Monoclinic MgCd4HgS6 from first principles

This crystal was built from MgCd4ZnSe6 (Cm; itself made from CdSe by substitution) by replacing Zn by Hg, then replacing Se by S.

Method
Structure relaxed by r2SCAN in the program VASP. Also run on that structure: the hybrid PBE0@PBE (GPAW). Relaxed separately: PBEsol (VASP).

Computing times, on virtual CPUs of a shared Intel Xeon server
Method | k-points | One run
r2SCAN (VASP) | 6×6×3 | not given
PBEsol (VASP) | 6×6×3 | not given
LAK (VASP) | 6×6×3 | not given
PBE0@PBE (GPAW) | 3×3×2 | 4.6 min on 4 CPUs
One run is the wall time to compute the 12-atom cell from scratch, at fixed geometry with those k-points, plus any analysis of its bands, orbitals and charges, which differs between methods.

Spin-orbit coupling is left out of the properties listed below, though the crystal holds Hg. The formation energy's elemental references include the S8 molecule.

Structure
The crystal is monoclinic (Cm). Its primitive cell in extended XYZ format, in Å:
12
Lattice="0 -4.1508 0 -7.6318 2.0754 -0.005 2.5917 0 -9.5" pbc="T T T"
Mg -4.471 0 -8.455
Hg -0.985 -2.075 -8.941
S -3.297 -2.075 -7.809
S -3.348 0 -0.931
S 0.192 -2.075 -1.368
S -5.042 -2.075 -4.082
S -1.486 0 -4.629
S 0.989 -2.075 -7.292
Cd -5.229 0 -2.631
Cd -1.085 0 -2.106
Cd 0.758 0 -5.842
Cd -2.803 -2.075 -5.3

Mg has 4 S at 2.45 to 2.47 Å; Cd has 4 S at 2.54 to 2.56 Å; Hg has 4 S at 2.57 Å.

Properties
Property | r2SCAN | PBE0@PBE | PBEsol
Band gap (eV) | 1.50 | 2.72 | 1.02
Formation energy (eV/atom) | −0.837 | n/a | −0.676
Volume per atom (Å³) | 25.08 | n/a | 24.54
Harmonic-mean electron mass (m_e) | 0.164 | n/a | 0.124
Harmonic-mean hole mass (m_e) | 0.45 | n/a | 0.35

In r2SCAN the gap is direct; the valence edge is mainly S p; the conduction edge is mainly S s, Cd s and Hg s.

Stability
At 0 K, the machine-learned potential SevenNet-0 finds no imaginary vibration in a supercell of 24 atoms.